Magnetic moments of MgMnSiO4 (Pnma)

The starting structure is Materials Project mp-1210608.

VASP relaxed the atoms and the lattice in PBE+U, with PBE PAW potentials (O, Mg, Si, Mn_pv), a 520 eV cutoff, Gaussian smearing of 0.05 eV, U = 3.9 eV on Mn d and 2×4×5 k-points along the computed cell's own vectors. r2SCAN was run once at that geometry, with no U, from the same starting spins. The spins are collinear and spin–orbit coupling is left out, so no moment has an orbital part. An atom's moment is the part within a sphere round it, so the atoms' moments needn't add up to the cell's. In a test, such moments on V to Ni lay typically 0.2 to 0.4 μB from measured ordered moments. In a test, a search of spin orders like the one below ended with antiparallel spins for three in four known antiferromagnets, and with parallel ones for seven in eight ferromagnets.

Computing times, on virtual CPUs of a shared Intel Xeon server
Method | k-points | Work | Runs | Total CPU time
PBE+U (VASP) | 2×4×5 | 1 cell of 28 atoms, relaxed | 6 | 2.3 h
r2SCAN (VASP) | 2×4×5 | 1 cell of 28 atoms, fixed geometry | 1 | 60 min
A total includes any relaxation, mostly from another method's geometry, and further runs for band edges, spin states, other properties or references, whose cells and meshes can differ.

The PBE+U formation energy is against the pure elements, each relaxed by the same method but with no U on Mn. It includes the fitted corrections of Wang et al. (2021) that the Materials Project uses: −0.687 eV for each O and −1.668 eV for each Mn. In a test on known compounds, such values lay typically 0.05 eV per atom from measured enthalpies, and over 0.18 in one case of ten. It doesn't show whether the crystal is stable against other compounds.

The crystal is orthorhombic (Pnma). Its 28-atom cell in POSCAR format:
MgMnSiO4
1.0
10.6723 0 0
0 6.195 0
0 0 4.8358
O Mg Si Mn
16 4 4 4
Direct
0.4489 0.75 0.7654
0.5511 0.25 0.2346
0.0511 0.25 0.2654
0.9489 0.75 0.7346
0.0844 0.75 0.2415
0.9156 0.25 0.7585
0.4156 0.25 0.7415
0.5844 0.75 0.2585
0.1568 0.5368 0.7236
0.8432 0.4632 0.2764
0.3432 0.4632 0.2236
0.8432 0.0368 0.2764
0.6568 0.5368 0.7764
0.1568 0.9632 0.7236
0.6568 0.9632 0.7764
0.3432 0.0368 0.2236
0.5 0.5 0.5
0 0.5 0
0.5 0 0.5
0 0 0
0.0893 0.75 0.5789
0.9107 0.25 0.4211
0.4107 0.25 0.0789
0.5893 0.75 0.9211
0.2787 0.75 0.0119
0.7213 0.25 0.9881
0.2213 0.25 0.5119
0.7787 0.75 0.4881

Spin moments in μB, in the same order of atoms:
PBE+U: 0.02 0.02 −0.02 −0.02 0.01 0.01 −0.01 −0.01 0.00 0.00 0.00 0.00 0.00 0.00 0.00 0.00 0.00 0.00 0.00 0.00 0.00 0.00 0.00 0.00 4.64 4.64 −4.64 −4.64
r2SCAN: 0.03 0.03 −0.03 −0.03 0.02 0.02 −0.02 −0.02 0.00 0.00 0.00 0.00 0.00 0.00 0.00 0.00 0.00 0.00 0.00 0.00 0.00 0.00 0.00 0.00 4.57 4.57 −4.57 −4.57

Property | Method and value
Net spin moment of the 28-atom cell | PBE+U gives 0.00 μB, r2SCAN gives 0.00 μB
Formation energy | PBE+U gives −2.919 eV/atom
Volume | PBE+U gives 11.42 Å³ per atom

In PBE+U the state given has antiparallel spins that cancel, and a gap at the computed k-points. Its spins started with sizes of 5 μB on Mn. The crystal was first relaxed from a start with parallel spins, and two other patterns of signs were then tried at that geometry. The lower lay 11 meV per atom of Mn below the first state, so it was relaxed in its turn and is the one given. The first had parallel spins, with a net moment of 20.00 μB for this cell. An order that wasn't tried may lie lower. The relaxation kept the symmetry of the atoms and their starting spins. Any distortions of under 0.02 Å were then averaged out.

The measured lattice constant c is 4.80757 Å (Yamazaki and Toraya, 2001), while PBE+U gives 4.836 Å. The measured lattice constant b is 6.12446 Å (Yamazaki and Toraya, 2001), while PBE+U gives 6.195 Å. The measured lattice constant a is 10.451 Å (Yamazaki and Toraya, 2001), while PBE+U gives 10.672 Å.